Relaxed structures: Na6SbBi

Films of Na6SbBi with (11-20) faces were cut to different thicknesses. Each has the bulk's composition, and bare surfaces. The in-plane lattice was held at the bulk's, and all atoms relaxed.

The (11-20) surface of Na6SbBi (P-6m2), 5.4 Å film, relaxed in PBEsol (Quantum ESPRESSO):
16
Lattice="9.5253 0 0 0 9.2764 0 0 0 15.679" pbc="T T F"
Na 0 4.181 6.183
Na 4.763 5.175 6.195
Na 3.127 1.444 6.65
Na 6.398 1.444 6.65
Na 1.691 7.795 6.695
Na 7.834 7.795 6.695
Bi 0 1.244 6.94
Sb 4.763 8.028 7.066
Sb 4.763 3.39 8.613
Bi 0 5.882 8.739
Na 1.691 3.157 8.984
Na 7.834 3.157 8.984
Na 3.127 6.082 9.029
Na 6.398 6.082 9.029
Na 4.763 0.537 9.484
Na 0 8.819 9.496

The (11-20) surface of Na6SbBi (P-6m2), 8.0 Å film, relaxed in PBEsol (Quantum ESPRESSO):
24
Lattice="9.5253 0 0 0 9.2764 0 0 0 18.358" pbc="T T F"
Na 0 4.336 6.448
Bi 0 1.322 6.467
Na 3.094 1.409 6.546
Na 6.431 1.409 6.546
Na 4.763 4.962 6.53
Na 1.716 7.813 6.477
Na 7.809 7.813 6.477
Sb 4.763 7.939 6.57
Na 4.763 0.163 9.179
Na 1.612 2.983 9.179
Na 7.914 2.983 9.179
Sb 4.763 3.263 9.179
Bi 0 6.014 9.179
Na 3.189 6.373 9.179
Na 6.336 6.373 9.179
Na 0 9.158 9.179
Na 3.094 1.409 11.812
Na 6.431 1.409 11.812
Na 4.763 4.962 11.828
Sb 4.763 7.939 11.788
Bi 0 1.322 11.891
Na 0 4.336 11.91
Na 1.716 7.813 11.881
Na 7.809 7.813 11.881

The (11-20) surface of Na6SbBi (P-6m2), 10.7 Å film, relaxed in PBEsol (Quantum ESPRESSO):
32
Lattice="9.5253 0 0 0 9.2764 0 0 0 21.037" pbc="T T F"
Na 0 4.321 6.26
Na 4.763 4.976 6.389
Bi 0 1.339 6.61
Na 1.692 7.833 6.571
Na 7.833 7.833 6.571
Na 3.129 1.386 6.659
Na 6.396 1.386 6.659
Sb 4.763 7.917 6.746
Sb 4.763 3.202 8.923
Bi 0 6.059 8.889
Na 1.624 3.069 9.038
Na 7.901 3.069 9.038
Na 3.17 6.267 9.105
Na 6.355 6.267 9.105
Na 0 9.199 9.346
Na 4.763 0.09 9.388
Na 4.763 4.728 11.649
Na 0 4.561 11.691
Na 3.17 1.629 11.932
Na 6.355 1.629 11.932
Na 1.624 7.707 11.999
Na 7.901 7.707 11.999
Bi 0 1.42 12.148
Sb 4.763 7.84 12.114
Sb 4.763 3.279 14.291
Bi 0 5.977 14.427
Na 3.129 6.024 14.378
Na 6.396 6.024 14.378
Na 1.692 3.195 14.466
Na 7.833 3.195 14.466
Na 4.763 0.338 14.648
Na 0 8.96 14.777

The (11-20) surface of Na6SbBi (P-6m2), 13.4 Å film, relaxed in PBEsol (Quantum ESPRESSO):
40
Lattice="9.5253 0 0 0 9.2764 0 0 0 23.716" pbc="T T F"
Na 0 4.346 6.314
Bi 0 1.354 6.473
Na 4.763 4.925 6.474
Na 1.71 7.82 6.519
Na 7.815 7.82 6.519
Na 3.11 1.377 6.651
Na 6.415 1.377 6.651
Sb 4.763 7.886 6.662
Bi 0 6.071 8.993
Na 1.594 3.054 9.098
Na 7.932 3.054 9.098
Sb 4.763 3.182 9.068
Na 3.2 6.278 9.16
Na 6.325 6.278 9.16
Na 0 9.21 9.179
Na 4.763 0.08 9.275
Bi 0 1.512 11.858
Na 3.157 1.589 11.858
Na 6.368 1.589 11.858
Na 0 4.632 11.858
Na 4.763 4.67 11.858
Na 1.651 7.777 11.858
Sb 4.763 7.754 11.858
Na 7.874 7.777 11.858
Na 4.763 0.08 14.441
Na 0 9.21 14.537
Na 1.594 3.054 14.618
Na 7.932 3.054 14.618
Sb 4.763 3.182 14.648
Na 3.2 6.278 14.556
Na 6.325 6.278 14.556
Bi 0 6.071 14.723
Na 3.11 1.377 17.065
Na 6.415 1.377 17.065
Sb 4.763 7.886 17.054
Bi 0 1.354 17.243
Na 4.763 4.925 17.242
Na 1.71 7.82 17.197
Na 7.815 7.82 17.197
Na 0 4.346 17.402
